Relaxed structures: Y4Ag2ZnGa

Shear strain was applied to Y4Ag2ZnGa between [1-100] and [11-20]. The strain is the decrease of the right angle between them, in hundredths of a radian. Indices refer to the conventional cell of the ordered crystal (R-3m). On the cubic axes of the simpler crystal in which Zn and Ga aren't told apart, [11-20] is of the type <110> and [1-100] is of the type <211>. Only the atoms relaxed in the strained cells.

Y4Ag2ZnGa (R-3m), +1.12% shear strain between [1-100] and [11-20], relaxed in r2SCAN:
{"group": "P-1", "cell": {"a": 5.068, "b": 5.093, "c": 8.836, "alpha": 73.36, "beta": 73.39, "gamma": 60.48}, "sites": [["Ag", "2i", 0.2525, 0.2524, 0.2424], ["Ga", "1h", 0.5, 0.5, 0.5], ["Y", "2i", 0.125, 0.1251, 0.625], ["Y", "2i", 0.375, 0.3748, 0.875], ["Zn", "1a", 0, 0, 0]]}

Y4Ag2ZnGa (R-3m), +1.12% shear strain between [1-100] and [11-20], relaxed in PBEsol:
{"group": "P-1", "cell": {"a": 5.012, "b": 5.036, "c": 8.733, "alpha": 73.35, "beta": 73.38, "gamma": 60.48}, "sites": [["Ag", "2i", 0.2516, 0.2517, 0.2451], ["Ga", "1h", 0.5, 0.5, 0.5], ["Y", "2i", 0.1249, 0.1249, 0.6253], ["Y", "2i", 0.3749, 0.3747, 0.8754], ["Zn", "1a", 0, 0, 0]]}

Y4Ag2ZnGa (R-3m), +1.12% shear strain between [1-100] and [11-20], relaxed in HSE06:
{"group": "P-1", "cell": {"a": 5.093, "b": 5.118, "c": 8.882, "alpha": 73.37, "beta": 73.39, "gamma": 60.48}, "sites": [["Ag", "2i", 0.2527, 0.2526, 0.2419], ["Ga", "1h", 0.5, 0.5, 0.5], ["Y", "2i", 0.1251, 0.1253, 0.6245], ["Y", "2i", 0.3752, 0.375, 0.8744], ["Zn", "1a", 0, 0, 0]]}

Y4Ag2ZnGa (R-3m), +2.25% shear strain between [1-100] and [11-20], relaxed in r2SCAN:
{"group": "P-1", "cell": {"a": 5.043, "b": 5.093, "c": 8.831, "alpha": 73.46, "beta": 73.52, "gamma": 60.97}, "sites": [["Ag", "2i", 0.2526, 0.2522, 0.2424], ["Ga", "1h", 0.5, 0.5, 0.5], ["Y", "2i", 0.125, 0.1252, 0.625], ["Y", "2i", 0.375, 0.3747, 0.8749], ["Zn", "1a", 0, 0, 0]]}

Y4Ag2ZnGa (R-3m), +2.25% shear strain between [1-100] and [11-20], relaxed in PBEsol:
{"group": "P-1", "cell": {"a": 4.987, "b": 5.036, "c": 8.729, "alpha": 73.46, "beta": 73.51, "gamma": 60.97}, "sites": [["Ag", "2i", 0.2516, 0.2519, 0.2452], ["Ga", "1h", 0.5, 0.5, 0.5], ["Y", "2i", 0.1249, 0.1249, 0.6253], ["Y", "2i", 0.3749, 0.3745, 0.8754], ["Zn", "1a", 0, 0, 0]]}

Y4Ag2ZnGa (R-3m), +2.25% shear strain between [1-100] and [11-20], relaxed in HSE06:
{"group": "P-1", "cell": {"a": 5.068, "b": 5.118, "c": 8.877, "alpha": 73.47, "beta": 73.53, "gamma": 60.97}, "sites": [["Ag", "2i", 0.2527, 0.2524, 0.2419], ["Ga", "1h", 0.5, 0.5, 0.5], ["Y", "2i", 0.1251, 0.1255, 0.6245], ["Y", "2i", 0.3752, 0.3749, 0.8743], ["Zn", "1a", 0, 0, 0]]}

Y4Ag2ZnGa (R-3m), +3.38% shear strain between [1-100] and [11-20], relaxed in r2SCAN:
{"group": "P-1", "cell": {"a": 5.019, "b": 5.094, "c": 8.826, "alpha": 73.57, "beta": 73.65, "gamma": 61.46}, "sites": [["Ag", "2i", 0.2526, 0.2521, 0.2424], ["Ga", "1h", 0.5, 0.5, 0.5], ["Y", "2i", 0.1249, 0.1253, 0.625], ["Y", "2i", 0.3751, 0.3745, 0.8748], ["Zn", "1a", 0, 0, 0]]}

Y4Ag2ZnGa (R-3m), +3.38% shear strain between [1-100] and [11-20], relaxed in PBEsol:
{"group": "P-1", "cell": {"a": 4.962, "b": 5.037, "c": 8.724, "alpha": 73.56, "beta": 73.65, "gamma": 61.46}, "sites": [["Ag", "2i", 0.2515, 0.2521, 0.2452], ["Ga", "1h", 0.5, 0.5, 0.5], ["Y", "2i", 0.1248, 0.1249, 0.6253], ["Y", "2i", 0.3749, 0.3744, 0.8753], ["Zn", "1a", 0, 0, 0]]}

Y4Ag2ZnGa (R-3m), +3.38% shear strain between [1-100] and [11-20], relaxed in HSE06:
{"group": "P-1", "cell": {"a": 5.043, "b": 5.119, "c": 8.873, "alpha": 73.57, "beta": 73.66, "gamma": 61.46}, "sites": [["Ag", "2i", 0.2527, 0.2522, 0.242], ["Ga", "1h", 0.5, 0.5, 0.5], ["Y", "2i", 0.1251, 0.1256, 0.6245], ["Y", "2i", 0.3753, 0.3748, 0.8742], ["Zn", "1a", 0, 0, 0]]}
